Relaxed structures: MgPd9Cu2

One point defect at a time was put into MgPd9Cu2: Cu vacancy; Mg-on-Pd antisite (site 1 of 4); Pd vacancy (site 4 of 4). The perfect cell has 48 atoms. Its lattice was held, and the atoms relaxed.

A neutral Cu vacancy in MgPd9Cu2 (P4/mmm), 48-atom cell, relaxed in r2SCAN:
{"group": "I4mm", "cell": {"a": 7.747, "c": 23.14}, "sites": [["Cu", "2a", 0, 0, 0.3314], ["Cu", "2a", 0, 0, 0.6686], ["Cu", "2a", 0, 0, 0.8314], ["Cu", "4b", 0, 0.5, 0.1682], ["Cu", "4b", 0, 0.5, 0.3312], ["Mg", "2a", 0, 0, 0.5002], ["Mg", "2a", 0, 0, 0.9999], ["Mg", "4b", 0, 0.5, 0.001], ["Pd", "8c", 0.2492, 0.2492, 0.1682], ["Pd", "8c", 0.2493, 0.2493, 0.3314], ["Pd", "8c", 0.2497, 0.2497, 0.0003], ["Pd", "8d", 0, 0.2482, 0.2492], ["Pd", "8d", 0, 0.2484, 0.087], ["Pd", "8d", 0, 0.2501, 0.9134], ["Pd", "8d", 0, 0.2501, 0.4138], ["Pd", "8d", 0, 0.2503, 0.5868], ["Pd", "8d", 0, 0.2508, 0.7497]]}

A neutral Cu vacancy in MgPd9Cu2 (P4/mmm), 48-atom cell, relaxed in PBEsol:
{"group": "I4mm", "cell": {"a": 7.69, "c": 22.993}, "sites": [["Cu", "2a", 0, 0, 0.3314], ["Cu", "2a", 0, 0, 0.6686], ["Cu", "2a", 0, 0, 0.8313], ["Cu", "4b", 0, 0.5, 0.1683], ["Cu", "4b", 0, 0.5, 0.3312], ["Mg", "2a", 0, 0, 0.5003], ["Mg", "2a", 0, 0, 0.9999], ["Mg", "4b", 0, 0.5, 0.0009], ["Pd", "8c", 0.2491, 0.2491, 0.1682], ["Pd", "8c", 0.2493, 0.2493, 0.3314], ["Pd", "8c", 0.2497, 0.2497, 0.0003], ["Pd", "8d", 0, 0.2481, 0.2491], ["Pd", "8d", 0, 0.2482, 0.0873], ["Pd", "8d", 0, 0.2501, 0.4136], ["Pd", "8d", 0, 0.2501, 0.9133], ["Pd", "8d", 0, 0.2503, 0.587], ["Pd", "8d", 0, 0.2508, 0.7497]]}

A neutral Mg-on-Pd antisite (site 1 of 4) in MgPd9Cu2 (P4/mmm), 48-atom cell, relaxed in r2SCAN:
{"group": "I4/mmm", "cell": {"a": 7.747, "c": 23.14}, "sites": [["Cu", "16m", 0.2484, 0.2484, 0.3318], ["Mg", "2b", 0, 0, 0.5], ["Mg", "8h", 0.2394, 0.2394, 0], ["Pd", "2a", 0, 0, 0], ["Pd", "4c", 0, 0.5, 0], ["Pd", "4e", 0, 0, 0.1683], ["Pd", "4e", 0, 0, 0.3328], ["Pd", "8g", 0, 0.5, 0.1683], ["Pd", "16n", 0, 0.2481, 0.416], ["Pd", "16n", 0, 0.2497, 0.2498], ["Pd", "16n", 0, 0.251, 0.0874]]}

A neutral Mg-on-Pd antisite (site 1 of 4) in MgPd9Cu2 (P4/mmm), 48-atom cell, relaxed in PBEsol:
{"group": "I4/mmm", "cell": {"a": 7.69, "c": 22.993}, "sites": [["Cu", "16m", 0.2488, 0.2488, 0.3317], ["Mg", "2b", 0, 0, 0.5], ["Mg", "8h", 0.2401, 0.2401, 0], ["Pd", "2a", 0, 0, 0], ["Pd", "4c", 0, 0.5, 0], ["Pd", "4e", 0, 0, 0.1684], ["Pd", "4e", 0, 0, 0.3327], ["Pd", "8g", 0, 0.5, 0.1685], ["Pd", "16n", 0, 0.2487, 0.4154], ["Pd", "16n", 0, 0.2496, 0.2499], ["Pd", "16n", 0, 0.2509, 0.0875]]}

A neutral Pd vacancy (site 4 of 4) in MgPd9Cu2 (P4/mmm), 48-atom cell, relaxed in r2SCAN:
{"group": "Imm2", "cell": {"a": 7.747, "b": 7.747, "c": 23.14}, "sites": [["Cu", "4c", 0.2484, 0.5, 0.4175], ["Cu", "4c", 0.2492, 0.5, 0.5816], ["Cu", "4c", 0.2498, 0, 0.5817], ["Cu", "4c", 0.25, 0.5, 0.9178], ["Mg", "4c", 0.2445, 0, 0.2518], ["Mg", "4c", 0.2492, 0, 0.7507], ["Pd", "2a", 0, 0, 0.1646], ["Pd", "2a", 0, 0, 0.5003], ["Pd", "2a", 0, 0, 0.6639], ["Pd", "2a", 0, 0, 0.8363], ["Pd", "2a", 0, 0, 0.9992], ["Pd", "2b", 0, 0.5, 0.1628], ["Pd", "2b", 0, 0.5, 0.3373], ["Pd", "2b", 0, 0.5, 0.4981], ["Pd", "2b", 0, 0.5, 0.6648], ["Pd", "2b", 0, 0.5, 0.8363], ["Pd", "2b", 0, 0.5, 0], ["Pd", "4d", 0, 0.2387, 0.4159], ["Pd", "4d", 0, 0.2483, 0.0815], ["Pd", "4d", 0, 0.2504, 0.9174], ["Pd", "4d", 0, 0.2507, 0.2513], ["Pd", "4d", 0, 0.2512, 0.7509], ["Pd", "4d", 0, 0.2516, 0.582], ["Pd", "8e", 0.2455, 0.2451, 0.3364], ["Pd", "8e", 0.2489, 0.2501, 0.4992], ["Pd", "8e", 0.2495, 0.2495, 0.1644]]}

A neutral Pd vacancy (site 4 of 4) in MgPd9Cu2 (P4/mmm), 48-atom cell, relaxed in PBEsol:
{"group": "Imm2", "cell": {"a": 7.69, "b": 7.69, "c": 22.993}, "sites": [["Cu", "4c", 0.2487, 0.5, 0.4176], ["Cu", "4c", 0.2493, 0.5, 0.5815], ["Cu", "4c", 0.2497, 0, 0.5816], ["Cu", "4c", 0.2498, 0, 0.4177], ["Mg", "4c", 0.2435, 0, 0.2521], ["Mg", "4c", 0.2488, 0, 0.7505], ["Pd", "2a", 0, 0, 0.1644], ["Pd", "2a", 0, 0, 0.5002], ["Pd", "2a", 0, 0, 0.6635], ["Pd", "2a", 0, 0, 0.8365], ["Pd", "2a", 0, 0, 0.9994], ["Pd", "2b", 0, 0.5, 0], ["Pd", "2b", 0, 0.5, 0.1626], ["Pd", "2b", 0, 0.5, 0.3375], ["Pd", "2b", 0, 0.5, 0.4982], ["Pd", "2b", 0, 0.5, 0.6646], ["Pd", "2b", 0, 0.5, 0.8365], ["Pd", "4d", 0, 0.2395, 0.4161], ["Pd", "4d", 0, 0.2484, 0.0815], ["Pd", "4d", 0, 0.2505, 0.9176], ["Pd", "4d", 0, 0.2517, 0.7508], ["Pd", "4d", 0, 0.2518, 0.2511], ["Pd", "4d", 0, 0.2518, 0.5818], ["Pd", "8e", 0.246, 0.246, 0.3367], ["Pd", "8e", 0.249, 0.2499, 0.4992], ["Pd", "8e", 0.2496, 0.2493, 0.1641]]}
